Relaxed structures: SnSi2Ge3

In SnSi2Ge3, every Sn atom was replaced by C or Pb. Each began in the structure of SnSi2Ge3, and the atoms and the lattice relaxed within its symmetry.

SnSi2Ge3 (Imm2), relaxed in r2SCAN (our DFT code):
{"group": "Imm2", "cell": {"a": 4.044, "b": 12.14, "c": 5.744}, "sites": [["Ge", "2a", 0, 0, 0.2165], ["Ge", "4d", 0, 0.3221, 0.2661], ["Si", "4d", 0, 0.169, 0.0005], ["Sn", "2b", 0, 0.5, 0.0004]]}

SnSi2Ge3 (Imm2), relaxed in r2SCAN+rVV10 (VASP):
{"group": "Imm2", "cell": {"a": 4.038, "b": 12.125, "c": 5.737}, "sites": [["Ge", "2a", 0, 0, 0.7834], ["Ge", "4d", 0, 0.3221, 0.734], ["Si", "4d", 0, 0.169, 0.9996], ["Sn", "2b", 0, 0.5, 0.9994]]}

SnSi2Ge3 (Imm2), relaxed in HSE06 (our DFT code):
{"group": "Imm2", "cell": {"a": 4.046, "b": 12.147, "c": 5.747}, "sites": [["Ge", "2a", 0, 0, 0.2171], ["Ge", "4d", 0, 0.3223, 0.2658], ["Si", "4d", 0, 0.169, 0.0004], ["Sn", "2b", 0, 0.5, 0.0004]]}

CSi2Ge3 (Imm2), relaxed in r2SCAN (our DFT code):
{"group": "Imm2", "cell": {"a": 3.681, "b": 11.118, "c": 5.24}, "sites": [["C", "2b", 0, 0.5, 0.9962], ["Ge", "2a", 0, 0, 0.7027], ["Ge", "4d", 0, 0.3528, 0.7767], ["Si", "4d", 0, 0.1643, 0.9988]]}

CSi2Ge3 (Imm2), relaxed in HSE06 (our DFT code):
{"group": "Imm2", "cell": {"a": 3.673, "b": 11.115, "c": 5.241}, "sites": [["C", "2b", 0, 0.5, 0.0031], ["Ge", "2a", 0, 0, 0.2985], ["Ge", "4d", 0, 0.3533, 0.2227], ["Si", "4d", 0, 0.1643, 0.0015]]}

PbSi2Ge3 (Imm2), relaxed in r2SCAN (our DFT code):
{"group": "Imm2", "cell": {"a": 4.072, "b": 12.245, "c": 5.821}, "sites": [["Ge", "2a", 0, 0, 0.2057], ["Ge", "4d", 0, 0.3181, 0.2709], ["Pb", "2b", 0, 0.5, 0.0019], ["Si", "4d", 0, 0.1696, 0.0002]]}

PbSi2Ge3 (Imm2), relaxed in r2SCAN+rVV10 (VASP):
{"group": "Imm2", "cell": {"a": 4.067, "b": 12.232, "c": 5.815}, "sites": [["Ge", "2a", 0, 0, 0.7949], ["Ge", "4d", 0, 0.3178, 0.7288], ["Pb", "2b", 0, 0.5, 0.9977], ["Si", "4d", 0, 0.1696, 0.9999]]}

PbSi2Ge3 (Imm2), relaxed in HSE06 (our DFT code):
{"group": "Imm2", "cell": {"a": 4.076, "b": 12.242, "c": 5.813}, "sites": [["Ge", "2a", 0, 0, 0.2076], ["Ge", "4d", 0, 0.3188, 0.2703], ["Pb", "2b", 0, 0.5, 0.0016], ["Si", "4d", 0, 0.1696, 0.0001]]}

PbSi2Ge3 (Imm2), held on the lattice of SnSi2Ge3, relaxed in r2SCAN (our DFT code):
{"group": "Imm2", "cell": {"a": 4.048, "b": 12.139, "c": 5.738}, "sites": [["Ge", "2a", 0, 0, 0.2058], ["Ge", "4d", 0, 0.318, 0.2712], ["Pb", "2b", 0, 0.5, 0.0024], ["Si", "4d", 0, 0.1695, 0.9997]]}

PbSi2Ge3 (Imm2), held on the lattice of SnSi2Ge3, relaxed in PBEsol (our DFT code):
{"group": "Imm2", "cell": {"a": 4.044, "b": 12.119, "c": 5.725}, "sites": [["Ge", "2a", 0, 0, 0.2055], ["Ge", "4d", 0, 0.3178, 0.2714], ["Pb", "2b", 0, 0.5, 0.0034], ["Si", "4d", 0, 0.1695, 0.9992]]}

PbSi2Ge3 (Imm2), held on the lattice of SnSi2Ge3, relaxed in HSE06 (our DFT code):
{"group": "Imm2", "cell": {"a": 4.05, "b": 12.146, "c": 5.741}, "sites": [["Ge", "2a", 0, 0, 0.7925], ["Ge", "4d", 0, 0.3187, 0.7295], ["Pb", "2b", 0, 0.5, 0.9979], ["Si", "4d", 0, 0.1695, 0.0003]]}
